ZnCdSn4O6 (Cm)

ZnCdSn4O6 was modelled from CdSn2O3 (Cm; itself made from SnO by substitution) by replacing 50% of the Cd by Zn in an ordered pattern.

We optimised the atoms and lattice with plane-wave PBE in VASP, keeping the symmetry. We then ran the hybrid HSE06@PBE (GPAW) on the result.

Computing times, on virtual CPUs of a shared server
Method | k-points | One run
PBE (VASP) | 5×5×3 | not given
HSE06@PBE (GPAW) | 3×3×2 | 5.2 min on 6 CPUs
One run is the wall time to compute the 12-atom cell from scratch, at fixed geometry with those k-points, plus any analysis of its bands, orbitals and charges, which differs between methods.

The HSE06@PBE k-mesh misses a band edge, which was reached by a step of 0.44 eV along the PBE bands. In PBE, the valence edge lies off the points of symmetry and was only roughly located, which at times puts the hole mass 10% or more off.

Band gap (eV): PBE gives 1.00, HSE06@PBE gives 1.67
Formation energy (eV/atom): PBE gives −1.195
Volume per atom (Å³): PBE gives 18.14
Harmonic-mean electron mass (m_e): PBE gives 0.759
Harmonic-mean hole mass (m_e): PBE gives 1.85

In PBE the gap is indirect; the valence edge is mainly O p and Sn s. The machine-learned potential SevenNet-l3i5 has no result, as it relaxes the crystal to another structure.

Its PBE energy of mixing from CdSn2O3 and ZnSn2O3 in the Cm structure is +9 meV/atom.

Monoclinic, Cm (No. 8), with a = 9.933 Å, b = 5.517 Å, c = 8.631 Å, β = 113.1°
O 4b (0.247, 0.245, 0.996), 4b (0.386, 0.241, 0.348), 4b (0.115, 0.254, 0.658)
Zn 2a (0.265, 0, 0.818)
Cd 2a (0.933, 0, 0.158)
Sn 2a (0.582, 0, 0.842), 2a (0.581, 0, 0.442), 2a (0.223, 0, 0.179), 2a (0.920, 0, 0.559)

Zn has 4 O at 2.10 to 2.12 Å.